Computed properties of HfSn3S6Se2 (R-3m)

HfSn3S6Se2 was built from TiSn3S6Se2 (R-3m; itself made from SnS2 by substitution) by replacing Ti by Hf.

r2SCAN: meta-GGA DFT (our DFT code), gave the structure
G0W0@r2SCAN: many-body GW (VASP), at the r2SCAN geometry

Computing times, on virtual CPUs of a shared AMD EPYC server
Method | k-points | One run
r2SCAN (our DFT code) | 4×4×4 | 59 s on 1 CPU
SCAN (VASP) | 4×4×4 | not given
TASK (GPAW) | 4×4×4 | not given
HSE06 (our DFT code) | 3×3×3 | 66 s on 2 CPUs
LC-ωPBE+SOC (our DFT code) | 3×3×3 | 8.5 min on 6 CPUs
G0W0@r2SCAN (VASP) | 2×2×2 | not given
evGW0@r2SCAN (VASP) | 2×2×2 | not given
One run is the wall time to compute the 12-atom cell from scratch, at fixed geometry with those k-points, plus any analysis of its bands, orbitals and charges, which differs between methods.

The G0W0@r2SCAN gap is rough, as its basis and k-mesh aren't fully converged. The formation energy's elemental references include the S8 molecule. For the thermal conductivity, force constants were fitted to randomly displaced supercells, with k-meshes of their own, for the phonons' Boltzmann equation with three-phonon, four-phonon and isotope scattering. The crystal is perfect, ordered and at its 0 K volume, and conduction and scattering by electrons are left out. With r2SCAN or PBEsol, half of about 90 measured crystals came within a fifth and nine in ten within a factor of 2, not counting the softest and most anharmonic, for which no value is given. Heat that tunnels between modes is added, by Wigner's formula. A random alloy can conduct several times less than an ordered one, and tens of times less if its masses differ widely. A learned potential lacks long-range dipole forces, and is typically 10 to 25% from DFT.

Band gap (eV): r2SCAN gives 0.82, G0W0@r2SCAN gives 1.42
Formation energy (eV/atom): r2SCAN gives −0.773
Volume per atom (Å³): r2SCAN gives 24.58
Mean lattice thermal conductivity at 300 K (W/(m K)): r2SCAN gives 3.40

In r2SCAN the gap is indirect; the valence edge is mainly S p and Se p; the conduction edge is mainly Sn s and Se p. The self-consistent evGW0@r2SCAN in the program VASP gives a band gap of 1.48 eV. LC-ωPBE typically makes a semiconductor's gap 4.5 eV too wide. The hybrid LC-ωPBE+SOC in our DFT code disagrees on the band gap, giving 5.70 eV. The machine-learned potential PET-MAD-S 1.6 disagrees on the mean lattice thermal conductivity at 300 K, giving 4.83 W/(m K).

At 0 K, r2SCAN finds no imaginary vibration at the zone centre.

The crystal is trigonal (R-3m). Its primitive cell in extended XYZ format, in Å:
12
Lattice="3.7689 2.176 5.9935 -3.7689 2.176 5.9935 0 -4.3519 5.9935" pbc="T T T"
S 0 2.077 10.507
S 1.799 -1.038 10.507
S -1.799 -1.038 10.507
S 0 -2.077 7.473
S -1.799 1.038 7.473
S 1.799 1.038 7.473
Hf 0 0 8.99
Se 0 0 13.572
Se 0 0 4.409
Sn 0 2.176 5.993
Sn 1.884 -1.088 5.993
Sn -1.884 -1.088 5.993